Relaxed structures: PbVO3

In PbVO3, the spins of the V atoms were started parallel, alternating in sign from one plane of V to the next, or absent. Indices refer to the conventional cell of the ordered crystal (P4mm). The atoms, the lattice and the sizes of the moments relaxed in each state.

PbVO3 (P4mm), spins ferromagnetic, relaxed in PBE+D3(BJ) (VASP):
{"group": "P4mm", "cell": {"a": 3.787, "c": 4.778}, "sites": [["O", "1a", 0, 0, 0.2183], ["O", "2c", 0, 0.5, 0.6907], ["Pb", "1b", 0.5, 0.5, 0.0049], ["V", "1a", 0, 0, 0.5668]]}

PbVO3 (P4mm), spins alternating (001) planes, relaxed in PBE+D3(BJ) (VASP):
{"group": "P4mm", "cell": {"a": 3.793, "c": 4.769}, "sites": [["O", "1a", 0, 0, 0.2182], ["O", "2c", 0, 0.5, 0.6911], ["Pb", "1b", 0.5, 0.5, 0.0046], ["V", "1a", 0, 0, 0.5667]]}

PbVO3 (started in P4mm), spins alternating (100) planes, relaxed in PBE+D3(BJ) (VASP):
{"group": "Pmm2", "cell": {"a": 3.791, "b": 3.801, "c": 4.749}, "sites": [["O", "1a", 0, 0, 0.7823], ["O", "1b", 0, 0.5, 0.3074], ["O", "1c", 0.5, 0, 0.3117], ["Pb", "1d", 0.5, 0.5, 0.9946], ["V", "1a", 0, 0, 0.4324]]}

PbVO3 (P4mm), spins alternating (110) planes, relaxed in PBE+D3(BJ) (VASP):
{"group": "P4mm", "cell": {"a": 3.8, "c": 4.723}, "sites": [["O", "1a", 0, 0, 0.2164], ["O", "2c", 0, 0.5, 0.6901], ["Pb", "1b", 0.5, 0.5, 0.0064], ["V", "1a", 0, 0, 0.5685]]}

PbVO3 (P4mm), no spin, relaxed in PBE+D3(BJ) (VASP):
{"group": "P4mm", "cell": {"a": 3.868, "c": 3.879}, "sites": [["O", "1a", 0, 0, 0.1344], ["O", "2c", 0, 0.5, 0.6349], ["Pb", "1b", 0.5, 0.5, 0.1325], ["V", "1a", 0, 0, 0.6349]]}
